Orthorhombic PbZrS3 from first principles

The starting structure is that of PbZrO3 (Amm2), with O replaced by S.

Method
The geometry is from PBE (VASP, 450 eV cutoff) under symmetry constraints. Single-point runs followed with G0W0@PBE (ABINIT). Values from the machine-learned potential PET-OMAD-S follow a separate relaxation.

Computing times, on virtual CPUs of a shared server
Method | k-points | One run
PBE (VASP) | 5×5×5 | not given
LAK (VASP) | 5×5×5 | not given
HSE06@PBE (GPAW) | 3×3×3 | 44 s on 2 CPUs
G0W0@PBE (ABINIT) | 2×2×2 | not given
PET-OMAD-S | n/a | under 1 s on 1 CPU
One run is the wall time to compute the 5-atom cell from scratch, at fixed geometry with those k-points, plus any analysis of its bands, orbitals and charges, which differs between methods.

A machine-learned potential finds that this structure, once disturbed, distorts and gains at least 73 meV per atom. The G0W0@PBE gap is rough, as its k-mesh is coarse. Spin-orbit coupling is left out of the properties listed below, though the crystal holds Pb. The formation energy's elemental references include the S8 molecule. A review of the runs doubts the band gap from G0W0@PBE (ABINIT), as the k-mesh, or the interpolation on it, may be too coarse.

Structure
data_PbZrS3
_symmetry_space_group_name_H-M 'Amm2'
_symmetry_Int_Tables_number 38
_cell_length_a 5.029
_cell_length_b 7.028
_cell_length_c 7.442
_cell_angle_alpha 90
_cell_angle_beta 90
_cell_angle_gamma 90
loop_
_atom_site_label
_atom_site_fract_x
_atom_site_fract_y
_atom_site_fract_z
S1 0.5 0.2662 0.3083
S2 0 0 0.5522
Zr1 0.5 0 0.5211
Pb1 0 0 0.9172

Properties
Property | Method and value
Band gap (eV) | PBE gives 0.63, G0W0@PBE gives 1.36
Formation energy (eV/atom) | PBE gives −1.019, PET-OMAD-S gives −1.039
Volume per atom (Å³) | PBE gives 26.30, PET-OMAD-S gives 25.20
Harmonic-mean electron mass (m_e) | PBE gives 1.578
Harmonic-mean hole mass (m_e) | PBE gives 0.66

In PBE the gap is indirect; the valence edge is mainly S p; the conduction edge is mainly Zr d.

Experiment
A sample of this composition has been made, with a cell that fits Pnma (quoted by Paar et al., 2000).

Stability
At 0 K, PET-OMAD-S finds it unstable, with imaginary vibration at the zone centre (down to 41i cm⁻¹).